Relaxed structures: Zn2InSb2

Films of Zn2InSb2 were cut with (11-20) or (10-11) faces. Each has the bulk's composition, and bare surfaces. Indices refer to the conventional cell of the ordered crystal (P-3m1). The in-plane lattice was held at the bulk's, and all atoms relaxed.

The (10-11) surface of Zn2InSb2 (P-3m1), 13.4 Å film, relaxed in r2SCAN:
20
Lattice="4.3635 0 0 -2.1817 8.4762 0 0 0 24.8969" pbc="T T F"
Sb 2.182 7.893 6.82
Zn 0 6.435 6.942
In 2.182 1.713 7.367
Sb 0 3.925 7.674
Zn 2.182 5.456 8.471
Zn 2.182 8.13 9.541
Sb 2.182 1.102 10.379
In 0 3.463 10.674
Sb 2.182 5.763 11.154
Zn 0 7.22 11.783
Zn 2.182 1.201 13.114
Sb 0 2.658 13.742
In 2.182 4.958 14.223
Sb 0 7.319 14.518
Zn 0 0.291 15.356
Zn 0 2.965 16.426
Sb 2.182 4.496 17.223
In 0 6.708 17.53
Zn 2.182 1.987 17.955
Sb 0 0.528 18.077

The (10-11) surface of Zn2InSb2 (P-3m1), 13.4 Å film, relaxed in PBEsol:
20
Lattice="4.321 0 0 -2.1605 8.3945 0 0 0 24.8969" pbc="T T F"
Sb 2.161 7.841 6.847
Zn 0 6.364 7.014
In 2.161 1.664 7.418
Sb 0 3.852 7.667
Zn 2.161 5.402 8.502
Zn 2.161 8.028 9.574
Sb 2.161 1.135 10.402
In 0 3.448 10.655
Sb 2.161 5.689 11.177
Zn 0 7.177 11.759
Zn 2.161 1.163 13.138
Sb 0 2.651 13.72
In 2.161 4.892 14.242
Sb 0 7.205 14.495
Zn 0 0.312 15.323
Zn 0 2.938 16.395
Sb 2.161 4.488 17.23
In 0 6.676 17.479
Zn 2.161 1.976 17.883
Sb 0 0.499 18.049
